Relaxed structures: Zr3Ta2Ti3Si8

One point defect at a time was put into Zr3Ta2Ti3Si8: Ti vacancy (site 2 of 3); Zr vacancy (site 1 of 3). The perfect cell has 32 atoms. Its lattice was held, and the atoms relaxed.

A neutral Ti vacancy (site 2 of 3) in Zr3Ta2Ti3Si8 (Pm), 32-atom cell, relaxed in r2SCAN:
31
Lattice="-5.0406 -3.6783 -0.9509 5.0406 -3.6783 0.9509 -2.5445 3.6783 13.2088" pbc="T T T"
Zr 2.157 -5.499 0.895
Zr 2.157 -1.858 0.895
Si -0.459 -5.556 1.545
Si -0.459 -1.801 1.545
Si -1.993 -3.678 1.734
Si 3.012 -3.678 2.736
Ti 0.438 -3.678 3.031
Ti -2.233 -1.849 3.583
Si -4.83 -1.896 3.771
Ti 2.808 -1.83 4.533
Si 0.21 -1.782 4.722
Si -1.287 0 5.103
Si -1.259 -3.678 5.156
Zr 1.124 -3.678 6.569
Zr 1.138 0 6.566
Ta -1.622 -1.835 7.064
Si -4.251 -1.84 7.509
Ta 3.419 -1.843 8.015
Si 0.789 -1.838 8.46
Si -0.737 -3.678 8.708
Si -0.737 0 8.713
Ta -3.329 0 9.091
Ta 1.733 0 10.035
Ti -1.013 -1.842 10.506
Ti -1.013 1.842 10.506
Si -3.613 -1.835 10.934
Si -3.613 1.835 10.934
Si -5.152 0 11.175
Si -0.098 0 12.11
Zr -2.719 0 12.683
Zr 2.316 0 13.622

A neutral Ti vacancy (site 2 of 3) in Zr3Ta2Ti3Si8 (Pm), 32-atom cell, relaxed in PBEsol:
31
Lattice="-5.0185 -3.6646 -0.9403 5.0185 -3.6646 0.9403 -2.541 3.6646 13.1029" pbc="T T T"
Zr 2.149 -5.477 0.893
Zr 2.149 -1.852 0.893
Si -0.449 -5.542 1.547
Si -0.449 -1.787 1.547
Si -2.003 -3.665 1.729
Si 2.991 -3.665 2.719
Ti 0.439 -3.665 3.003
Ti -2.234 -1.842 3.557
Si -4.802 -1.902 3.709
Ti 2.785 -1.822 4.497
Si 0.216 -1.762 4.649
Si -1.257 -3.665 5.105
Si -1.295 0 5.06
Zr 1.111 -3.665 6.499
Zr 1.128 0 6.501
Ta -1.623 -1.83 7
Si -4.232 -1.832 7.44
Ta 3.395 -1.834 7.941
Si 0.787 -1.832 8.381
Si -0.741 -3.665 8.641
Si -0.742 0 8.644
Ta -3.316 0 9.021
Ta 1.722 0 9.955
Ti -1.016 -1.835 10.425
Ti -1.016 1.835 10.425
Si -3.593 -1.827 10.859
Si -3.593 1.827 10.859
Si -5.141 0 11.096
Si -0.11 0 12.02
Zr -2.712 0 12.599
Zr 2.302 0 13.521

A neutral Zr vacancy (site 1 of 3) in Zr3Ta2Ti3Si8 (Pm), 32-atom cell, relaxed in r2SCAN:
31
Lattice="-5.0406 -3.6783 -0.9509 5.0406 -3.6783 0.9509 -2.5445 3.6783 13.2088" pbc="T T T"
Zr 2.159 -1.839 0.915
Si -0.481 -1.839 1.441
Si -0.444 -5.517 1.498
Si -2.037 -3.636 1.674
Si 3.004 -3.721 2.624
Ti 0.434 -3.654 3.076
Ti 0.434 -0.024 3.076
Ti -2.229 -1.839 3.575
Si -4.811 -1.839 3.857
Ti 2.807 -1.839 4.496
Si 0.207 -1.839 4.835
Si -1.285 -3.685 5.13
Si -1.285 0.007 5.13
Zr 1.137 -3.681 6.571
Zr 1.137 0.003 6.571
Ta -1.622 -1.839 7.057
Si -4.24 -1.839 7.524
Ta 3.439 -1.839 8
Si 0.794 -1.839 8.469
Si -0.729 -3.68 8.717
Si -0.729 0.001 8.717
Ta -3.308 0.008 9.084
Ta 1.732 -0.008 10.035
Ti -1.031 -1.839 10.482
Ti -0.989 1.839 10.488
Si -3.641 -1.839 10.911
Si -3.589 1.839 10.957
Si -5.135 0.06 11.226
Si -0.094 -0.06 12.176
Zr -2.723 -0.009 12.668
Zr 2.318 0.009 13.619

A neutral Zr vacancy (site 1 of 3) in Zr3Ta2Ti3Si8 (Pm), 32-atom cell, relaxed in PBEsol:
31
Lattice="-5.0185 -3.6646 -0.9403 5.0185 -3.6646 0.9403 -2.541 3.6646 13.1029" pbc="T T T"
Zr 2.149 -1.832 0.905
Si -0.474 -1.832 1.424
Si -0.432 -5.497 1.481
Si -2.037 -3.616 1.649
Si 2.981 -3.713 2.59
Ti 0.43 -3.637 3.044
Ti 0.43 -0.027 3.044
Ti -2.226 -1.832 3.541
Si -4.789 -1.832 3.818
Ti 2.786 -1.832 4.447
Si 0.209 -1.832 4.79
Si -1.291 -3.672 5.08
Si -1.291 0.008 5.08
Zr 1.126 -3.668 6.512
Zr 1.126 0.004 6.512
Ta -1.622 -1.832 6.997
Si -4.222 -1.832 7.462
Ta 3.414 -1.832 7.93
Si 0.79 -1.832 8.395
Si -0.734 -3.666 8.654
Si -0.734 0.001 8.654
Ta -3.297 0.009 9.019
Ta 1.721 -0.009 9.959
Ti -1.034 -1.832 10.407
Ti -0.989 1.832 10.418
Si -3.63 -1.832 10.835
Si -3.564 1.832 10.879
Si -5.122 0.07 11.16
Si -0.103 -0.07 12.1
Zr -2.71 -0.011 12.57
Zr 2.308 0.011 13.51
